Relaxed structures: Co21NiPt2

Hydrostatic pressure was applied to Co21NiPt2. The atoms and the lattice relaxed at each pressure.

Co21NiPt2 (Immm), spin-polarized, relaxed in PBEsol:
{"group": "Immm", "cell": {"a": 4.979, "b": 7.023, "c": 14.935}, "sites": [["Co", "2a", 0, 0, 0], ["Co", "2b", 0, 0.5, 0.5], ["Co", "2c", 0, 0, 0.5], ["Co", "4i", 0, 0, 0.1657], ["Co", "4i", 0, 0, 0.3336], ["Co", "4j", 0, 0.5, 0.1637], ["Co", "8k", 0.25, 0.25, 0.25], ["Co", "16o", 0.2449, 0.2557, 0.0815], ["Ni", "2d", 0, 0.5, 0], ["Pt", "4j", 0, 0.5, 0.3344]]}

Co21NiPt2 (Immm), at 1.5 GPa, spin-polarized, relaxed in PBEsol:
{"group": "Immm", "cell": {"a": 4.969, "b": 7.01, "c": 14.906}, "sites": [["Co", "2a", 0, 0, 0], ["Co", "2b", 0, 0.5, 0.5], ["Co", "2c", 0, 0, 0.5], ["Co", "4i", 0, 0, 0.1657], ["Co", "4i", 0, 0, 0.3335], ["Co", "4j", 0, 0.5, 0.1636], ["Co", "8k", 0.25, 0.25, 0.25], ["Co", "16o", 0.2449, 0.2557, 0.0815], ["Ni", "2d", 0, 0.5, 0], ["Pt", "4j", 0, 0.5, 0.3344]]}

Co21NiPt2 (Immm), at 1.5 GPa, spin-polarized, relaxed in r2SCAN:
{"group": "Immm", "cell": {"a": 5.028, "b": 7.093, "c": 15.091}, "sites": [["Co", "2a", 0, 0, 0], ["Co", "2b", 0, 0.5, 0.5], ["Co", "2c", 0, 0, 0.5], ["Co", "4i", 0, 0, 0.1652], ["Co", "4i", 0, 0, 0.3334], ["Co", "4j", 0, 0.5, 0.164], ["Co", "8k", 0.25, 0.25, 0.25], ["Co", "16o", 0.2458, 0.2563, 0.0816], ["Ni", "2d", 0, 0.5, 0], ["Pt", "4j", 0, 0.5, 0.3344]]}

Co21NiPt2 (Immm), at 3 GPa, spin-polarized, relaxed in PBEsol:
{"group": "Immm", "cell": {"a": 4.959, "b": 6.996, "c": 14.877}, "sites": [["Co", "2a", 0, 0, 0], ["Co", "2b", 0, 0.5, 0.5], ["Co", "2c", 0, 0, 0.5], ["Co", "4i", 0, 0, 0.1657], ["Co", "4i", 0, 0, 0.3335], ["Co", "4j", 0, 0.5, 0.1636], ["Co", "8k", 0.25, 0.25, 0.25], ["Co", "16o", 0.245, 0.2557, 0.0815], ["Ni", "2d", 0, 0.5, 0], ["Pt", "4j", 0, 0.5, 0.3344]]}

Co21NiPt2 (Immm), at 3 GPa, spin-polarized, relaxed in r2SCAN:
{"group": "Immm", "cell": {"a": 5.017, "b": 7.075, "c": 15.057}, "sites": [["Co", "2a", 0, 0, 0], ["Co", "2b", 0, 0.5, 0.5], ["Co", "2c", 0, 0, 0.5], ["Co", "4i", 0, 0, 0.1652], ["Co", "4i", 0, 0, 0.3334], ["Co", "4j", 0, 0.5, 0.164], ["Co", "8k", 0.25, 0.25, 0.25], ["Co", "16o", 0.2458, 0.2564, 0.0816], ["Ni", "2d", 0, 0.5, 0], ["Pt", "4j", 0, 0.5, 0.3344]]}

Co21NiPt2 (Immm), at 6 GPa, spin-polarized, relaxed in PBEsol:
{"group": "Immm", "cell": {"a": 4.941, "b": 6.969, "c": 14.822}, "sites": [["Co", "2a", 0, 0, 0], ["Co", "2b", 0, 0.5, 0.5], ["Co", "2c", 0, 0, 0.5], ["Co", "4i", 0, 0, 0.1658], ["Co", "4i", 0, 0, 0.3335], ["Co", "4j", 0, 0.5, 0.1637], ["Co", "8k", 0.25, 0.25, 0.25], ["Co", "16o", 0.245, 0.2558, 0.0815], ["Ni", "2d", 0, 0.5, 0], ["Pt", "4j", 0, 0.5, 0.3344]]}

Co21NiPt2 (Immm), at 6 GPa, spin-polarized, relaxed in r2SCAN:
{"group": "Immm", "cell": {"a": 4.996, "b": 7.04, "c": 14.994}, "sites": [["Co", "2a", 0, 0, 0], ["Co", "2b", 0, 0.5, 0.5], ["Co", "2c", 0, 0, 0.5], ["Co", "4i", 0, 0, 0.1652], ["Co", "4i", 0, 0, 0.3333], ["Co", "4j", 0, 0.5, 0.164], ["Co", "8k", 0.25, 0.25, 0.25], ["Co", "16o", 0.2457, 0.2564, 0.0816], ["Ni", "2d", 0, 0.5, 0], ["Pt", "4j", 0, 0.5, 0.3344]]}
